Relaxed structures: CdZn2S3

A uniaxial stress strained CdZn2S3 along [1-100]. Positive strain is tensile. Indices refer to the conventional cell of the ordered crystal (P3m1). The atoms and the rest of the lattice relaxed, so that the only stress is the imposed one.

CdZn2S3 (P3m1), relaxed in r2SCAN (VASP):
{"group": "P3m1", "cell": {"a": 3.907, "c": 19.423}, "sites": [["Cd", "1a", 0, 0, 0.6651], ["Cd", "1b", "1/3", "2/3", 0.0072], ["S", "1a", 0, 0, 0.4532], ["S", "1a", 0, 0, 0.7954], ["S", "1b", "1/3", "2/3", 0.1375], ["S", "1b", "1/3", "2/3", 0.6106], ["S", "1c", "2/3", "1/3", 0.2954], ["S", "1c", "2/3", "1/3", 0.9525], ["Zn", "1a", 0, 0, 0.3333], ["Zn", "1b", "1/3", "2/3", 0.4911], ["Zn", "1c", "2/3", "1/3", 0.1756], ["Zn", "1c", "2/3", "1/3", 0.8331]]}

CdZn2S3 (P3m1), relaxed in TPSS (VASP):
{"group": "P3m1", "cell": {"a": 3.93, "c": 19.506}, "sites": [["Cd", "1a", 0, 0, 0.6651], ["Cd", "1b", "1/3", "2/3", 0.0072], ["S", "1a", 0, 0, 0.4533], ["S", "1a", 0, 0, 0.7954], ["S", "1b", "1/3", "2/3", 0.1375], ["S", "1b", "1/3", "2/3", 0.6107], ["S", "1c", "2/3", "1/3", 0.2955], ["S", "1c", "2/3", "1/3", 0.9528], ["Zn", "1a", 0, 0, 0.3332], ["Zn", "1b", "1/3", "2/3", 0.4909], ["Zn", "1c", "2/3", "1/3", 0.1754], ["Zn", "1c", "2/3", "1/3", 0.8331]]}

CdZn2S3 (P3m1), -1.2% uniaxial strain along [1-100], relaxed in r2SCAN (VASP):
{"group": "Cm", "cell": {"a": 6.686, "b": 3.928, "c": 19.465, "beta": 90.01}, "sites": [["Cd", "2a", 0.0031, 0, 0.6654], ["Cd", "2a", 0.328, 0, 0.0074], ["S", "2a", 0.0024, 0, 0.453], ["S", "2a", 0.0028, 0, 0.7953], ["S", "2a", 0.1637, 0.5, 0.2952], ["S", "2a", 0.1646, 0.5, 0.9524], ["S", "2a", 0.3278, 0, 0.1374], ["S", "2a", 0.3397, 0, 0.6104], ["Zn", "2a", 0.1634, 0.5, 0.1757], ["Zn", "2a", 0.1676, 0.5, 0.8333], ["Zn", "2a", 0.3381, 0, 0.4912], ["Zn", "2a", 0.4988, 0.5, 0.3334]]}

CdZn2S3 (P3m1), -1.2% uniaxial strain along [1-100], relaxed in PBE (GPAW):
{"group": "Cm", "cell": {"a": 6.751, "b": 3.967, "c": 19.592, "beta": 90.01}, "sites": [["Cd", "2a", 0.0032, 0, 0.6653], ["Cd", "2a", 0.3291, 0, 0.0067], ["S", "2a", 0.0013, 0, 0.4535], ["S", "2a", 0.0026, 0, 0.7951], ["S", "2a", 0.1645, 0.5, 0.2951], ["S", "2a", 0.1655, 0.5, 0.953], ["S", "2a", 0.3275, 0, 0.1366], ["S", "2a", 0.3397, 0, 0.6115], ["Zn", "2a", 0.1628, 0.5, 0.175], ["Zn", "2a", 0.1673, 0.5, 0.8333], ["Zn", "2a", 0.3366, 0, 0.4917], ["Zn", "2a", 0.4999, 0.5, 0.3334]]}

CdZn2S3 (P3m1), -1.2% uniaxial strain along [1-100], relaxed in TPSS (VASP):
{"group": "Cm", "cell": {"a": 6.722, "b": 3.951, "c": 19.552, "beta": 90.01}, "sites": [["Cd", "2a", 0.0036, 0, 0.6653], ["Cd", "2a", 0.3285, 0, 0.0075], ["S", "2a", 0.0017, 0, 0.4531], ["S", "2a", 0.003, 0, 0.7952], ["S", "2a", 0.164, 0.5, 0.2953], ["S", "2a", 0.1651, 0.5, 0.9526], ["S", "2a", 0.3271, 0, 0.1374], ["S", "2a", 0.3402, 0, 0.6104], ["Zn", "2a", 0.1626, 0.5, 0.1756], ["Zn", "2a", 0.1676, 0.5, 0.8333], ["Zn", "2a", 0.3372, 0, 0.491], ["Zn", "2a", 0.4994, 0.5, 0.3334]]}

CdZn2S3 (P3m1), -2.4% uniaxial strain along [1-100], relaxed in r2SCAN (VASP):
{"group": "Cm", "cell": {"a": 6.605, "b": 3.951, "c": 19.501, "beta": 90.04}, "sites": [["Cd", "2a", 0.0078, 0, 0.6655], ["Cd", "2a", 0.3246, 0, 0.0078], ["S", "2a", 0.0027, 0, 0.4528], ["S", "2a", 0.0068, 0, 0.7951], ["S", "2a", 0.1606, 0.5, 0.2952], ["S", "2a", 0.1645, 0.5, 0.9523], ["S", "2a", 0.3199, 0, 0.1374], ["S", "2a", 0.3476, 0, 0.61], ["Zn", "2a", 0.1575, 0.5, 0.1759], ["Zn", "2a", 0.1693, 0.5, 0.8335], ["Zn", "2a", 0.3406, 0, 0.491], ["Zn", "2a", 0.4981, 0.5, 0.3335]]}

CdZn2S3 (P3m1), -2.4% uniaxial strain along [1-100], relaxed in PBE (GPAW):
{"group": "Cm", "cell": {"a": 6.669, "b": 3.988, "c": 19.632, "beta": 90.02}, "sites": [["Cd", "2a", 0.0066, 0, 0.6655], ["Cd", "2a", 0.3246, 0, 0.0069], ["S", "2a", 0.0026, 0, 0.4533], ["S", "2a", 0.0053, 0, 0.7949], ["S", "2a", 0.1623, 0.5, 0.2949], ["S", "2a", 0.1643, 0.5, 0.9528], ["S", "2a", 0.3214, 0, 0.1364], ["S", "2a", 0.3463, 0, 0.6113], ["Zn", "2a", 0.1588, 0.5, 0.1752], ["Zn", "2a", 0.1679, 0.5, 0.8335], ["Zn", "2a", 0.3401, 0, 0.4918], ["Zn", "2a", 0.4998, 0.5, 0.3335]]}

CdZn2S3 (P3m1), -2.4% uniaxial strain along [1-100], relaxed in TPSS (VASP):
{"group": "Cm", "cell": {"a": 6.641, "b": 3.973, "c": 19.592, "beta": 90.01}, "sites": [["Cd", "2a", 0.0075, 0, 0.6655], ["Cd", "2a", 0.324, 0, 0.0077], ["S", "2a", 0.0025, 0, 0.4529], ["S", "2a", 0.0065, 0, 0.795], ["S", "2a", 0.1616, 0.5, 0.2952], ["S", "2a", 0.1641, 0.5, 0.9524], ["S", "2a", 0.3199, 0, 0.1372], ["S", "2a", 0.3476, 0, 0.6102], ["Zn", "2a", 0.1576, 0.5, 0.1758], ["Zn", "2a", 0.1689, 0.5, 0.8334], ["Zn", "2a", 0.3403, 0, 0.4911], ["Zn", "2a", 0.4994, 0.5, 0.3335]]}

CdZn2S3 (P3m1), -3.6% uniaxial strain along [1-100], relaxed in r2SCAN (VASP):
{"group": "Cm", "cell": {"a": 6.524, "b": 3.974, "c": 19.535, "beta": 90.02}, "sites": [["Cd", "2a", 0.0118, 0, 0.6656], ["Cd", "2a", 0.3201, 0, 0.0081], ["S", "2a", 0.0032, 0, 0.4526], ["S", "2a", 0.0108, 0, 0.7949], ["S", "2a", 0.1576, 0.5, 0.2951], ["S", "2a", 0.1637, 0.5, 0.9522], ["S", "2a", 0.3128, 0, 0.1373], ["S", "2a", 0.3553, 0, 0.6097], ["Zn", "2a", 0.1528, 0.5, 0.1763], ["Zn", "2a", 0.1709, 0.5, 0.8336], ["Zn", "2a", 0.3433, 0, 0.4909], ["Zn", "2a", 0.4976, 0.5, 0.3336]]}

CdZn2S3 (P3m1), -3.6% uniaxial strain along [1-100], relaxed in PBE (GPAW):
{"group": "Cm", "cell": {"a": 6.587, "b": 4.01, "c": 19.668, "beta": 90.03}, "sites": [["Cd", "2a", 0.0106, 0, 0.6656], ["Cd", "2a", 0.3198, 0, 0.0072], ["S", "2a", 0.004, 0, 0.4532], ["S", "2a", 0.0082, 0, 0.7948], ["S", "2a", 0.1598, 0.5, 0.2948], ["S", "2a", 0.163, 0.5, 0.9526], ["S", "2a", 0.3146, 0, 0.1363], ["S", "2a", 0.3537, 0, 0.6111], ["Zn", "2a", 0.1543, 0.5, 0.1753], ["Zn", "2a", 0.1686, 0.5, 0.8336], ["Zn", "2a", 0.3438, 0, 0.4919], ["Zn", "2a", 0.4996, 0.5, 0.3337]]}

CdZn2S3 (P3m1), -3.6% uniaxial strain along [1-100], relaxed in TPSS (VASP):
{"group": "Cm", "cell": {"a": 6.559, "b": 3.997, "c": 19.627, "beta": 90.02}, "sites": [["Cd", "2a", 0.0118, 0, 0.6657], ["Cd", "2a", 0.3191, 0, 0.0079], ["S", "2a", 0.0039, 0, 0.4528], ["S", "2a", 0.0097, 0, 0.7949], ["S", "2a", 0.1589, 0.5, 0.295], ["S", "2a", 0.1629, 0.5, 0.9522], ["S", "2a", 0.3125, 0, 0.1371], ["S", "2a", 0.3556, 0, 0.61], ["Zn", "2a", 0.1527, 0.5, 0.1759], ["Zn", "2a", 0.1695, 0.5, 0.8335], ["Zn", "2a", 0.3441, 0, 0.4913], ["Zn", "2a", 0.4993, 0.5, 0.3336]]}

CdZn2S3 (P3m1), -3.6% uniaxial strain along [1-100], other dimensions held, relaxed in r2SCAN (VASP):
{"group": "Cm", "cell": {"a": 6.524, "b": 3.907, "c": 19.425, "beta": 90.0}, "sites": [["Cd", "2a", 0.0084, 0, 0.6662], ["Cd", "2a", 0.3233, 0, 0.0084], ["S", "2a", 0.0034, 0, 0.4525], ["S", "2a", 0.004, 0, 0.795], ["S", "2a", 0.1634, 0.5, 0.2949], ["S", "2a", 0.1636, 0.5, 0.9518], ["S", "2a", 0.3192, 0, 0.1373], ["S", "2a", 0.3488, 0, 0.6096], ["Zn", "2a", 0.002, 0, 0.3336], ["Zn", "2a", 0.1571, 0.5, 0.176], ["Zn", "2a", 0.1654, 0.5, 0.8335], ["Zn", "2a", 0.3414, 0, 0.4912]]}

CdZn2S3 (P3m1), -3.6% uniaxial strain along [1-100], other dimensions held, relaxed in PBE (GPAW):
{"group": "Cm", "cell": {"a": 6.587, "b": 3.945, "c": 19.56, "beta": 90.0}, "sites": [["Cd", "2a", 0.0075, 0, 0.666], ["Cd", "2a", 0.3237, 0, 0.0076], ["S", "2a", 0.0027, 0, 0.453], ["S", "2a", 0.0059, 0, 0.7948], ["S", "2a", 0.1618, 0.5, 0.2948], ["S", "2a", 0.164, 0.5, 0.9524], ["S", "2a", 0.3202, 0, 0.1364], ["S", "2a", 0.3477, 0, 0.6107], ["Zn", "2a", 0.1581, 0.5, 0.1754], ["Zn", "2a", 0.1678, 0.5, 0.8335], ["Zn", "2a", 0.3407, 0, 0.4917], ["Zn", "2a", 0.4999, 0.5, 0.3336]]}

CdZn2S3 (P3m1), -3.6% uniaxial strain along [1-100], other dimensions held, relaxed in TPSS (VASP):
{"group": "Cm", "cell": {"a": 6.559, "b": 3.928, "c": 19.52, "beta": 90.0}, "sites": [["Cd", "2a", 0.0082, 0, 0.6661], ["Cd", "2a", 0.3224, 0, 0.0085], ["S", "2a", 0.0031, 0, 0.4525], ["S", "2a", 0.0058, 0, 0.7949], ["S", "2a", 0.1621, 0.5, 0.295], ["S", "2a", 0.163, 0.5, 0.952], ["S", "2a", 0.3196, 0, 0.1373], ["S", "2a", 0.3487, 0, 0.6096], ["Zn", "2a", 0.0005, 0, 0.3336], ["Zn", "2a", 0.1579, 0.5, 0.1761], ["Zn", "2a", 0.1676, 0.5, 0.8335], ["Zn", "2a", 0.3413, 0, 0.491]]}
